Relaxed structures: SnCu

Films of SnCu with (10-10) faces were cut to different thicknesses. Each has the bulk's composition, and bare surfaces. The in-plane lattice was held at the bulk's, and all atoms relaxed.

The (10-10) surface of SnCu (P63/mmc), 14.3 Å film, relaxed in PBEsol (GPAW):
16
Lattice="4.1148 0 0 0 4.9913 0 0 0 26.0799" pbc="T T F"
Sn 0 1.248 6.693
Cu 2.057 2.498 7.745
Cu 2.057 4.989 7.745
Sn 0 3.744 8.805
Sn 2.057 1.248 10.103
Cu 0 2.507 11.252
Cu 0 4.98 11.252
Sn 2.057 3.744 12.458
Sn 0 1.248 13.622
Cu 2.057 0.011 14.828
Cu 2.057 2.484 14.828
Sn 0 3.744 15.977
Sn 2.057 1.248 17.275
Cu 0 0.002 18.335
Cu 0 2.494 18.335
Sn 2.057 3.744 19.387
